Relaxed structures: CaZnF4

One point defect at a time was put into CaZnF4: F vacancy; Ca vacancy; Zn vacancy. The perfect cell has 24 atoms. Its lattice was held, and the atoms relaxed.

CaZnF4 (I41/a), relaxed in PBE (Quantum ESPRESSO):
{"group": "I4_1/a", "origin": 2, "cell": {"a": 5.339, "c": 11.215}, "sites": [["Ca", "4a", 0, 0.25, 0.125], ["F", "16f", 0.1754, 0.0141, 0.2885], ["Zn", "4b", 0, 0.25, 0.625]]}

A neutral F vacancy in CaZnF4 (I41/a), 24-atom cell, spin-polarized, relaxed in PBE (Quantum ESPRESSO):
23
Lattice="-2.6694 2.6694 -5.6073 2.6694 -2.6694 -5.6073 -5.3387 -5.3387 0" pbc="T T T"
F -4.174 -3.53 -10.287
F -1.248 -1.808 -10.212
Ca -5.355 -2.693 -8.38
Ca 0.087 -2.554 -8.369
Zn -2.689 -0.006 -8.39
F -3.589 -3.938 -7.475
F -1.741 -1.426 -7.451
F -6.297 -3.962 -6.572
F -0.857 -3.932 -6.62
F -4.382 -1.469 -6.496
F 0.863 -1.441 -6.484
Ca -2.616 -2.771 -5.703
Ca -2.67 -7.995 -5.604
Zn -5.345 -0.032 -5.599
Zn -0.053 -0.002 -5.534
F -3.94 -4.383 -4.642
F -1.532 -0.952 -4.623
F -6.722 -3.576 -3.788
F 1.378 -1.742 -3.764
F -1.456 -3.579 -3.744
Zn -5.134 -2.55 -2.995
F -4.412 -4.085 -1.845
F -0.922 -1.238 -1.829

A neutral Ca vacancy in CaZnF4 (I41/a), 24-atom cell, spin-polarized, relaxed in PBE (Quantum ESPRESSO):
23
Lattice="-2.6694 2.6694 -5.6073 2.6694 -2.6694 -5.6073 -5.3387 -5.3387 0" pbc="T T T"
F -1.468 -1.785 -10.411
F -3.659 -3.947 -10.163
Zn -2.669 0 -8.125
F -1.762 -1.608 -7.545
F -3.699 -4.361 -7.094
F -4.043 -1.074 -6.619
F -1.295 1.074 -6.619
F -0.925 -3.813 -6.523
F 0.925 -1.526 -6.523
Zn -5.16 -5.235 -5.869
Ca -7.973 -2.66 -5.587
Ca -2.704 -2.679 -5.587
F -1.201 -0.884 -4.804
F -4.349 -4.061 -4.555
F -1.381 -3.225 -3.792
F 1.381 -2.114 -3.792
F -6.885 -3.632 -3.705
F -3.793 -1.706 -3.705
Zn -5.339 -2.669 -3.01
Ca -2.669 0 -2.842
F -0.907 -1.061 -1.938
F -4.309 -3.647 -1.486
Zn -2.848 -2.774 -0.261

A neutral Zn vacancy in CaZnF4 (I41/a), 24-atom cell, spin-polarized, relaxed in PBE (Quantum ESPRESSO):
23
Lattice="-2.6694 2.6694 -5.6073 2.6694 -2.6694 -5.6073 -5.3387 -5.3387 0" pbc="T T T"
F -1.312 -1.647 -10.378
F -4.151 -3.547 -10.012
Ca -5.339 -2.669 -8.343
Zn -2.669 0 -8.137
F -1.766 -1.808 -7.666
F -4.22 -3.746 -6.789
F -3.895 -0.871 -6.782
F -1.444 0.871 -6.782
F -0.828 -4.184 -6.483
F 0.828 -1.154 -6.483
Ca -2.514 -2.799 -5.653
Ca 2.514 -2.54 -5.653
Zn -5.367 -5.017 -5.495
Zn -5.311 -0.321 -5.495
F -1.357 -1.023 -4.771
F -3.857 -4.461 -4.405
F -6.561 -3.829 -4.343
F -4.116 -1.51 -4.343
F -1.367 -3.492 -3.696
F 1.367 -1.846 -3.696
Ca -2.669 0 -3.127
F -0.903 -0.861 -2.058
F -3.788 -4.262 -1.181
